Crystal record: Pd6In3Tl2Ga (Cmmm)

Pd6In3Tl2Ga was derived from Pd2InAl (P4/mmm) by replacing Al by Hf, then replacing 33.3% of the Hf by Ga in an ordered pattern, then replacing Hf by Tl.

How was it computed?
The geometry is from r2SCAN (500 eV cutoff) under symmetry constraints. Values from the hybrid HSE06, PBEsol and the machine-learned potential SevenNet-l3i5 follow a separate relaxation.

Computing times, on virtual CPUs of a shared AMD EPYC server
Method | k-points | One run
r2SCAN | 7×5×7 | 1.8 min on 1 CPU
PBEsol | 7×5×7 | 57 s on 1 CPU
r2SCAN+SOC | 7×5×7 | 74 s on 4 CPUs
HSE12s | 7×5×7 | 50 s on 12 CPUs
HSE06 | 7×5×7 | 45 s on 12 CPUs
SevenNet-l3i5 | n/a | under 1 s on 1 CPU
One run is the wall time to compute the 12-atom cell from scratch, at fixed geometry with those k-points, plus any analysis of its bands, orbitals and charges, which differs between methods.

HSE06 tends to make a metal's bands too wide and its moments too large, so a GGA is often nearer to measurement. The density of states is a broadened average over interpolated bands, and can be 20% or more from the value at the Fermi level itself.

Where are the atoms?
data_Pd6In3Tl2Ga
_symmetry_space_group_name_H-M 'Cmmm'
_symmetry_Int_Tables_number 65
_cell_length_a 4.623
_cell_length_b 14.053
_cell_length_c 6.513
_cell_angle_alpha 90
_cell_angle_beta 90
_cell_angle_gamma 90
loop_
_atom_site_label
_atom_site_fract_x
_atom_site_fract_y
_atom_site_fract_z
Ga1 0 0.5 0.5
Tl1 0 0.1695 0.5
Pd1 0 0 0.2534
Pd2 0 0.3469 0.2454
In1 0 0.5 0
In2 0 0.1703 0

What does the calculation predict?
Property | Method and value
Formation energy (eV/atom) | r2SCAN gives −0.399, HSE06 gives −0.558, PBEsol gives −0.389, SevenNet-l3i5 gives −0.375
Volume per atom (Å³) | r2SCAN gives 17.63, HSE06 gives 17.62, PBEsol gives 17.22, SevenNet-l3i5 gives 18.45
Bulk modulus (GPa) | HSE06 gives 113, PBEsol gives 127
Density of states within 0.4 eV of E_F (states/eV per atom) | r2SCAN gives 0.33, HSE06 gives 0.28, PBEsol gives 0.35
Highest phonon at Γ (cm⁻¹) | r2SCAN gives 195, HSE06 gives 191, PBEsol gives 197, SevenNet-l3i5 gives 191

It has no band gap in r2SCAN. It has none in HSE12s or HSE06 either.

What is known of its stability?
At 0 K, r2SCAN finds no imaginary vibration at the zone centre, though SevenNet-l3i5 finds a vibration that is very soft or unstable.